CoAuIn4 (P4/mmm)

This crystal was modelled from PdAuIn4 (P4/mmm) by replacing Pd by Co.

We optimised the atoms and lattice with plane-wave r2SCAN, keeping the symmetry. For comparison we relaxed it with the hybrid HSE06, PBEsol and the machine-learned potential PET-OMat-S.

Computing times, on virtual CPUs of a shared AMD EPYC server
Method | k-points | One run
r2SCAN | 8×8×6 | 51 s on 1 CPU
PBEsol | 8×8×6 | 31 s on 1 CPU
r2SCAN+rVV10 | 8×8×6 | 34 s on 1 CPU
HSE06 | 7×7×5 | 45 s on 4 CPUs
PET-OMat-S | n/a | under 1 s on 1 CPU
One run is the wall time to compute the 6-atom cell from scratch, at fixed geometry with those k-points, plus any analysis of its bands, orbitals and charges, which differs between methods.

The properties listed below are for a state with no moment on Co. HSE06 tends to make a metal's bands too wide and its moments too large, so a GGA is often nearer to measurement. The density of states is a broadened average over interpolated bands, and can be 20% or more from the value at the Fermi level itself.

The crystal is tetragonal (P4/mmm). Its primitive cell in JSON:
{"lattice_angstrom": [[4.4232, 0.0, 0.0], [0.0, 4.4232, 0.0], [0.0, 0.0, 6.5629]], "species": ["Co", "In", "In", "In", "In", "Au"], "fractional": [[0.0, 0.0, 0.0], [0.0, 0.5, 0.2275], [0.0, 0.5, 0.7725], [0.5, 0.0, 0.2275], [0.5, 0.0, 0.7725], [0.5, 0.5, 0.5]]}

Property | Method and value
Formation energy (eV/atom) | r2SCAN gives −0.102, HSE06 gives 0.001, PBEsol gives −0.095, PET-OMat-S gives −0.082
Volume per atom (Å³) | r2SCAN gives 21.40, HSE06 gives 21.42, PBEsol gives 21.02, PET-OMat-S gives 22.17
Bulk modulus (GPa) | HSE06 gives 85, PBEsol gives 89, PET-OMat-S gives 73
Density of states at E_F (states/eV per atom) | r2SCAN gives 0.57, HSE06 gives 0.48, PBEsol gives 0.59
Shear modulus (GPa) | PBEsol gives 32, PET-OMat-S gives 22
Debye temperature from elasticity (K) | PBEsol gives 224, PET-OMat-S gives 187

It has no band gap in r2SCAN, and the states at the Fermi level are mainly Co d and In p. It has none in HSE06 either.

At 0 K, r2SCAN finds no imaginary vibration at the zone centre.